Relaxed structures: NiCu

The amount of Ge in NiCu was varied, by putting it in place of one Cu atom in cells of 32, 16 and 8 atoms. In each cell the atoms and the lattice relaxed.

Ge substituting for Cu in NiCu (Pm-3m), 6.25% Ge, relaxed in PBEsol (Quantum ESPRESSO):
{"group": "Fm-3m", "cell": {"a": 11.156}, "sites": [["Cu", "4b", 0, 0, 0.5], ["Cu", "8c", 0.25, 0.25, 0.25], ["Cu", "24d", 0, 0.25, 0.25], ["Cu", "24e", 0, 0, 0.2541], ["Ge", "4a", 0, 0, 0], ["Ni", "32f", 0.1234, 0.1234, 0.1234], ["Ni", "32f", 0.1256, 0.1256, 0.3744]]}

Ge substituting for Cu in NiCu (Pm-3m), 12.5% Ge, relaxed in PBEsol (Quantum ESPRESSO):
{"group": "Pm-3m", "cell": {"a": 5.584}, "sites": [["Cu", "1b", 0.5, 0.5, 0.5], ["Cu", "3c", 0, 0.5, 0.5], ["Cu", "3d", 0, 0, 0.5], ["Ge", "1a", 0, 0, 0], ["Ni", "8g", 0.248, 0.248, 0.248]]}

Ge substituting for Cu in NiCu (Pm-3m), 25% Ge, relaxed in PBEsol (Quantum ESPRESSO):
{"group": "Im-3m", "cell": {"a": 5.609}, "sites": [["Cu", "6b", 0, 0, 0.5], ["Ge", "2a", 0, 0, 0], ["Ni", "8c", 0.25, 0.25, 0.25]]}
